Relaxed structures: Ni2GaSi

In Ni2GaSi, every Ni atom was replaced by Cu, Pd or Pt. Each began in the structure of Ni2GaSi, and the atoms and the lattice relaxed within its symmetry.

Cu2GaSi (P4/mmm), unstable to distortion according to a learned potential, relaxed in PBEsol:
{"group": "P4/mmm", "cell": {"a": 2.653, "c": 7.373}, "sites": [["Cu", "2g", 0, 0, 0.2592], ["Ga", "1c", 0.5, 0.5, 0], ["Si", "1d", 0.5, 0.5, 0.5]]}

Pd2GaSi (P4/mmm), relaxed in PBEsol:
{"group": "P4/mmm", "cell": {"a": 3.009, "c": 6.219}, "sites": [["Ga", "1c", 0.5, 0.5, 0], ["Pd", "2g", 0, 0, 0.2687], ["Si", "1d", 0.5, 0.5, 0.5]]}

Pt2GaSi (P4/mmm), unstable to distortion according to a learned potential, relaxed in PBEsol:
{"group": "P4/mmm", "cell": {"a": 3.009, "c": 6.399}, "sites": [["Ga", "1c", 0.5, 0.5, 0], ["Pt", "2g", 0, 0, 0.276], ["Si", "1d", 0.5, 0.5, 0.5]]}

Cu2GaSi (P4/mmm), held on the lattice of Ni2GaSi, relaxed in r2SCAN:
{"group": "P4/mmm", "cell": {"a": 2.787, "c": 5.87}, "sites": [["Cu", "2g", 0, 0, 0.2599], ["Ga", "1c", 0.5, 0.5, 0], ["Si", "1d", 0.5, 0.5, 0.5]]}

Cu2GaSi (P4/mmm), held on the lattice of Ni2GaSi, relaxed in PBEsol:
{"group": "P4/mmm", "cell": {"a": 2.789, "c": 5.872}, "sites": [["Cu", "2g", 0, 0, 0.2594], ["Ga", "1c", 0.5, 0.5, 0], ["Si", "1d", 0.5, 0.5, 0.5]]}
